Crystal record: Hg4Cd2SeTe5 (Cm)

Hg4Cd2SeTe5 was derived from Hg4Zn2SeTe5 (Cm; itself made from HgTe by substitution) by replacing Zn by Cd.

Method
The geometry is from r2SCAN (VASP, 450 eV cutoff) under symmetry constraints. Single-point runs followed with the hybrid HSE06 (VASP). Values from PBEsol (VASP) and the machine-learned potential PET-MAD-S 1.6 follow a separate relaxation.

Computing times, on virtual CPUs of a shared Intel Xeon server
Method | k-points | One run
r2SCAN (VASP) | 6×6×6 | not given
r2SCAN (GPAW) | 6×6×6 | 50 min on 8 CPUs
PBEsol (VASP) | 6×6×6 | not given
HSE06 (VASP) | 3×3×3 | not given
M06-SX (VASP) | 3×3×3 | not given
PET-MAD-S 1.6 | n/a | under 1 s on 1 CPU
One run is the wall time to compute the 12-atom cell from scratch, at fixed geometry with those k-points, plus any analysis of its bands, orbitals and charges, which differs between methods.

Spin-orbit coupling is left out of the properties listed below, though the crystal holds Hg and Te.

Properties
Property | r2SCAN | HSE06 | PBEsol | PET-MAD-S 1.6
Band gap (eV) | 0.00 | 0.32 | 0.00 | n/a
Formation energy (eV/atom) | −0.328 | n/a | −0.234 | −0.350
Volume per atom (Å³) | 34.39 | n/a | 33.46 | 34.37
Bulk modulus (GPa) | n/a | n/a | n/a | 40

It has no band gap in r2SCAN.

Stability
At 0 K, PET-MAD-S 1.6 finds no imaginary vibration in a supercell of 48 atoms.

Structure
Monoclinic, Cm (No. 8), with a = 15.248 Å, b = 4.608 Å, c = 12.977 Å, β = 115.1°
Cd 2a (0.9996, 0, 0.4877), 2a (0.6694, 0, 0.8317)
Se 2a (0.4979, 0, 0.3771)
Te 2a (0.8342, 0, 0.5366), 2a (0.1657, 0, 0.7022), 2a (0.5021, 0, 0.8754), 2a (0.8343, 0, 0.0465), 2a (0.1655, 0, 0.2137)
Hg 2a (0.0011, 0, 0.0017), 2a (0.3365, 0, 0.1761), 2a (0.6570, 0, 0.3364), 2a (0.3366, 0, 0.6647)